Y6AsPTe4 (P21/m)

This crystal was derived from Y3PTe2 (P-3m1) by making a 2 + 2 superlattice of P and As (10-10) planes (on the ordered crystal's own axes).

We optimised the atoms and lattice with plane-wave r2SCAN in VASP, keeping the symmetry. For comparison we relaxed it with PBEsol (VASP) and the machine-learned potential MACE-MPA-0.

Computing times, on virtual CPUs of a shared AMD EPYC server
Method | k-points | One run
r2SCAN (VASP) | 8×3×2 | not given
r2SCAN (GPAW) | 8×3×2 | 70 min on 8 CPUs
PBEsol (VASP) | 8×3×2 | not given
MS-PBEl (VASP) | 8×3×2 | not given
MACE-MPA-0 | n/a | under 1 s on 1 CPU
One run is the wall time to compute the 24-atom cell from scratch, at fixed geometry with those k-points, plus any analysis of its bands, orbitals and charges, which differs between methods.

The formation energy's elemental references include orthorhombic P. The density of states is a broadened average over interpolated bands, and can be 20% or more from the value at the Fermi level itself. The k-mesh alone can make changes of about 3% in the density of states, so its trend here is hardly resolved.

data_Y6AsPTe4
_symmetry_space_group_name_H-M 'P21/m'
_symmetry_Int_Tables_number 11
_cell_length_a 10.67
_cell_length_b 4.218
_cell_length_c 14.627
_cell_angle_alpha 90
_cell_angle_beta 90.03
_cell_angle_gamma 90
loop_
_atom_site_label
_atom_site_fract_x
_atom_site_fract_y
_atom_site_fract_z
As1 0.5 0.25 0.3739
P1 0.5 0.75 0.1237
Y1 0.0025 0.25 0.3767
Y2 0.0019 0.75 0.1261
Y3 0.6411 0.25 0.5419
Y4 0.6333 0.25 0.0415
Y5 0.3624 0.25 0.714
Y6 0.3644 0.25 0.2028
Te1 0.1755 0.25 0.5442
Te2 0.1743 0.25 0.0396
Te3 0.1767 0.75 0.2907
Te4 0.8273 0.25 0.2079

Property | Method and value
Formation energy (eV/atom) | r2SCAN gives −1.698, PBEsol gives −1.510, MACE-MPA-0 gives −1.482
Volume per atom (Å³) | r2SCAN gives 27.43, PBEsol gives 26.34, MACE-MPA-0 gives 27.34
Bulk modulus (GPa) | MACE-MPA-0 gives 65
Density of states within 0.4 eV of E_F (states/eV per atom) | r2SCAN gives 0.47, PBEsol gives 0.48

It has no band gap in r2SCAN, and the states at the Fermi level are mainly Y d.

At 0 K, MACE-MPA-0 finds no imaginary vibration in a supercell of 48 atoms.